Relaxed structures: NbW2S3Te3

In NbW2S3Te3, one S atom in 9 (site 2 of 3) was replaced by N, As or Se. All runs used one cell of 27 atoms, in which the atoms and the lattice relaxed.

N substituting for S (site 2 of 3) in NbW2S3Te3 (Cm), 1 in 9, relaxed in r2SCAN+rVV10:
27
Lattice="-6.9023 -5.0928 0.0513 6.9023 -5.0928 -0.0513 1.1553 -5.0928 8.7038" pbc="T T T"
Nb 0.048 -10.226 0.117
Nb 0.048 -6.75 0.117
Nb 0.034 -3.395 0.094
Te 2.102 -8.488 0.872
Te 2.122 -5.049 0.916
Te -4.78 -6.834 0.967
S -1.264 -8.488 1.236
S 5.607 -6.801 1.209
S -1.296 -5.082 1.26
W 0.368 -8.488 2.983
W 7.243 -6.898 2.965
W 0.341 -4.985 3.016
S 1.936 -10.229 3.655
S 1.936 -6.747 3.655
N 1.361 -3.395 3.717
S 5.612 -8.488 3.941
S -1.076 -10.197 3.968
S -1.076 -6.779 3.968
W 0.617 -3.395 5.521
W 0.646 -10.175 5.64
W 0.646 -6.801 5.64
Te 2.604 -11.898 6.39
Te 2.628 -8.488 6.414
Te 2.604 -5.078 6.39
Te -0.946 -11.889 7.014
Te 5.957 -10.18 6.963
Te -0.973 -8.488 7.015

N substituting for S (site 2 of 3) in NbW2S3Te3 (Cm), 1 in 9, relaxed in rVV10:
27
Lattice="-6.9124 -5.1672 0.044 6.9124 -5.1672 -0.044 1.1671 -5.1672 8.8184" pbc="T T T"
Nb 0.056 -10.369 0.121
Nb 0.056 -6.855 0.121
Nb 0.041 -3.445 0.1
Te 2.147 -8.612 0.888
Te 2.162 -5.124 0.932
Te -4.75 -6.933 0.976
S -1.281 -8.612 1.248
S 5.604 -6.899 1.224
S -1.309 -5.158 1.268
W 0.368 -8.612 3.021
W 7.253 -6.999 3.012
W 0.341 -5.058 3.056
S 1.959 -10.379 3.701
S 1.959 -6.845 3.701
N 1.361 -3.445 3.765
S -1.1 -10.345 4.018
S 5.59 -8.612 4.002
S -1.1 -6.879 4.018
W 0.616 -3.445 5.599
W 0.647 -10.324 5.71
W 0.647 -6.9 5.71
Te 2.64 -12.073 6.469
Te 2.663 -8.612 6.496
Te 2.64 -5.151 6.469
Te -0.966 -12.059 7.116
Te 5.947 -10.332 7.072
Te -0.989 -8.612 7.116

As substituting for S (site 2 of 3) in NbW2S3Te3 (Cm), 1 in 9, relaxed in r2SCAN+rVV10:
27
Lattice="-6.8213 -5.1439 0.0423 6.8213 -5.1439 -0.0423 1.1534 -5.1439 8.7582" pbc="T T T"
Nb -0.019 -10.311 0.126
Nb -0.019 -6.836 0.126
Nb 0.002 -3.429 0.205
Te 2.033 -8.573 0.865
Te -4.752 -6.842 0.943
Te 2.07 -5.16 0.901
S -1.324 -8.573 1.251
S 5.49 -6.852 1.251
S -1.332 -5.15 1.293
W 0.338 -11.956 3.036
W 0.32 -8.573 3.003
W 0.338 -5.19 3.036
S 1.939 -10.255 3.691
As -4.605 -8.573 3.665
S 1.939 -6.891 3.691
S 5.693 -8.573 3.905
S -1.138 -10.272 4.002
S -1.138 -6.875 4.002
W 0.59 -3.429 5.538
W 0.593 -10.283 5.644
W 0.593 -6.864 5.644
Te 2.536 -11.995 6.461
Te 2.53 -8.573 6.504
Te 2.536 -5.152 6.461
Te -0.965 -12.021 7.037
Te 5.856 -10.269 6.994
Te -0.963 -8.573 7.079

As substituting for S (site 2 of 3) in NbW2S3Te3 (Cm), 1 in 9, relaxed in rVV10:
27
Lattice="-6.8309 -5.2214 0.0427 6.8309 -5.2214 -0.0427 1.1553 -5.2214 8.8764" pbc="T T T"
Nb -0.014 -10.463 0.133
Nb -0.014 -6.941 0.133
Nb 0.006 -3.481 0.213
Te 2.071 -8.702 0.884
Te 2.106 -5.239 0.918
Te -4.725 -6.944 0.96
S -1.338 -8.702 1.262
S 5.482 -6.955 1.259
S -1.349 -5.229 1.302
W 0.316 -8.702 3.046
W 0.333 -12.137 3.08
W 0.333 -5.268 3.08
S 1.958 -10.411 3.742
As -4.573 -8.702 3.716
S 1.958 -6.994 3.742
S -1.169 -10.427 4.05
S 5.672 -8.702 3.954
S -1.169 -6.978 4.05
W 0.585 -3.481 5.606
W 0.585 -10.44 5.714
W 0.585 -6.965 5.714
Te 2.561 -12.174 6.549
Te 2.561 -5.231 6.549
Te 2.552 -8.702 6.592
Te -0.99 -12.202 7.137
Te 5.84 -10.424 7.094
Te -0.991 -8.702 7.179

Se substituting for S (site 2 of 3) in NbW2S3Te3 (Cm), 1 in 9, relaxed in r2SCAN+rVV10:
27
Lattice="-6.8407 -5.1409 0.0364 6.8407 -5.1409 -0.0364 1.1642 -5.1409 8.7983" pbc="T T T"
Nb -0.034 -10.275 0.128
Nb -0.034 -6.861 0.128
Nb -0.027 -3.427 0.134
Te 2.045 -8.568 0.877
Te -4.795 -6.843 0.894
Te 2.046 -5.153 0.858
S 5.522 -6.852 1.239
S -1.33 -8.568 1.28
S -1.319 -5.144 1.275
W 0.351 -11.967 2.998
W 0.336 -8.568 3.009
W 0.351 -5.169 2.998
S 1.933 -10.266 3.706
S 1.933 -6.87 3.706
Se 2.106 -3.427 3.687
S -1.101 -10.282 4.012
S 5.798 -8.568 3.967
S -1.101 -6.855 4.012
W 0.612 -10.282 5.693
W 7.465 -8.568 5.683
W 0.612 -6.854 5.693
Te 2.562 -11.986 6.524
Te 2.556 -8.568 6.51
Te 2.562 -5.151 6.524
Te 5.862 -10.281 7.039
Te -0.978 -11.996 7.075
Te -0.975 -8.568 7.077

Se substituting for S (site 2 of 3) in NbW2S3Te3 (Cm), 1 in 9, relaxed in rVV10:
27
Lattice="-6.8543 -5.2163 0.0349 6.8543 -5.2163 -0.0349 1.1692 -5.2163 8.9209" pbc="T T T"
Nb -0.028 -10.424 0.134
Nb -0.028 -6.964 0.134
Nb -0.023 -3.478 0.143
Te 2.083 -8.694 0.895
Te -4.772 -6.942 0.91
Te 2.082 -5.229 0.875
S -1.35 -8.694 1.292
S 5.516 -6.951 1.252
S -1.338 -5.22 1.286
W 0.348 -12.14 3.041
W 0.348 -5.247 3.041
W 0.332 -8.694 3.052
Se 2.14 -3.478 3.736
S 1.954 -10.416 3.758
S 1.954 -6.971 3.758
S 5.786 -8.694 4.02
S -1.13 -10.432 4.064
S -1.13 -6.956 4.064
W 0.608 -10.433 5.766
W 7.476 -8.694 5.757
W 0.608 -6.954 5.766
Te 2.59 -12.162 6.616
Te 2.583 -8.694 6.602
Te 2.59 -5.226 6.616
Te 5.854 -10.432 7.144
Te -1.001 -12.172 7.179
Te -0.997 -8.694 7.18
